Relaxed structures: AuAl2

Films of AuAl2 with (110) faces were cut to different thicknesses. Each has the bulk's composition, and bare surfaces. The in-plane lattice was held at the bulk's, and all atoms relaxed.

The (110) surface of AuAl2 (Fm-3m), 4.3 Å film, relaxed in PBE (VASP):
6
Lattice="4.2832 0 0 0 6.0573 0 0 0 15.1416" pbc="T T F"
Al 0 1.509 6.523
Au 2.142 3.029 6.498
Al 0 4.549 6.523
Au 0 0 8.644
Al 2.142 1.52 8.619
Al 2.142 4.537 8.619

The (110) surface of AuAl2 (Fm-3m), 6.4 Å film, relaxed in PBE (VASP):
9
Lattice="4.2832 0 0 0 6.0573 0 0 0 17.2832" pbc="T T F"
Al 0 1.492 6.444
Al 0 4.566 6.444
Au 2.142 3.029 6.526
Au 0 0 8.642
Al 2.142 1.518 8.642
Al 2.142 4.539 8.642
Al 0 1.492 10.839
Au 2.142 3.029 10.757
Al 0 4.566 10.839

The (110) surface of AuAl2 (Fm-3m), 8.6 Å film, relaxed in PBE (VASP):
12
Lattice="4.2832 0 0 0 6.0573 0 0 0 19.4248" pbc="T T F"
Al 0 1.428 6.4
Al 0 4.629 6.4
Au 2.142 3.029 6.479
Al 2.142 1.514 8.588
Al 2.142 4.543 8.588
Au 0 0 8.701
Au 2.142 3.029 10.723
Al 0 1.514 10.837
Al 0 4.543 10.837
Au 0 0 12.946
Al 2.142 1.6 13.024
Al 2.142 4.457 13.024

The (110) surface of AuAl2 (Fm-3m), 10.7 Å film, relaxed in PBE (VASP):
15
Lattice="4.2832 0 0 0 6.0573 0 0 0 21.5664" pbc="T T F"
Al 0 1.492 6.482
Au 2.142 3.029 6.528
Al 0 4.565 6.482
Al 2.142 1.513 8.635
Al 2.142 4.544 8.635
Au 0 0 8.673
Al 0 1.542 10.783
Au 2.142 3.029 10.783
Al 0 4.516 10.783
Au 0 0 12.893
Al 2.142 1.513 12.932
Al 2.142 4.544 12.932
Au 2.142 3.029 15.038
Al 0 1.492 15.084
Al 0 4.565 15.084
